Computed properties of BaP2O6 (C2/c)

BaP2O6 was built from BaAs2O6 (C2/c) by replacing As by P.

Method
VASP relaxed the cell in r2SCAN, with PBE PAW potentials (O, P, Ba_sv_GW), a 520 eV cutoff, Gaussian smearing of 0.02 eV. That geometry also served for the hybrid HSE06 (VASP). A copy was also relaxed with PBEsol (VASP).

Computing times, on virtual CPUs of a shared Intel Xeon server
Method | k-points | One run
r2SCAN (VASP) | 4×4×6 | 3.3 min on 8 CPUs
PBEsol (VASP) | 4×4×6 | 3.1 min on 4 CPUs
rSCAN (VASP) | 4×4×6 | 6.5 min on 4 CPUs
r2SCAN0 (VASP) | 2×2×3 | 4 min on 16 CPUs
HSE06 (VASP) | 2×2×3 | 3.9 min on 16 CPUs
One run is the wall time to compute the 18-atom cell from scratch, at fixed geometry with those k-points, plus any analysis of its bands, orbitals and charges, which differs between methods.

The formation energy's elemental references include orthorhombic P.

Properties
Band gap (eV): r2SCAN gives 6.01, HSE06 gives 7.19, PBEsol gives 5.25
Formation energy (eV/atom): r2SCAN gives −2.656, PBEsol gives −2.550
Volume per atom (Å³): r2SCAN gives 12.81, PBEsol gives 12.70
Harmonic-mean electron mass (m_e): r2SCAN gives 0.536, PBEsol gives 0.524

In r2SCAN the gap is indirect; the valence edge is mainly O p; the conduction edge is mainly O s and P s.

Stability
At 0 K, the machine-learned potential SevenNet-0 finds no imaginary vibration in a supercell of 36 atoms.

Structure
The crystal is monoclinic (C2/c). Its primitive cell in extended XYZ format, in Å:
18
Lattice="-2.0999 -8.6112 -2.8413 -2.0999 8.6112 -2.8413 4.6411 0 -0.0983" pbc="T T T"
O 0.304 -3.862 -3.594
O 0.137 3.862 -2.186
O 2.458 -3.862 -2.236
O -2.016 3.862 -3.545
O -0.06 -0.499 -3.827
O 0.501 0.499 -1.954
O 2.822 -0.499 -2.003
O -2.381 0.499 -3.778
O -2.736 -1.937 -3.813
O 3.178 1.937 -1.968
O 0.857 -1.937 -1.918
O -0.416 1.937 -3.862
P -0.94 0.568 -2.866
P 1.381 -0.568 -2.915
P -0.94 3.093 -2.866
P 1.381 -3.093 -2.915
Ba -0.94 -6.115 -2.866
Ba 1.381 6.115 -2.915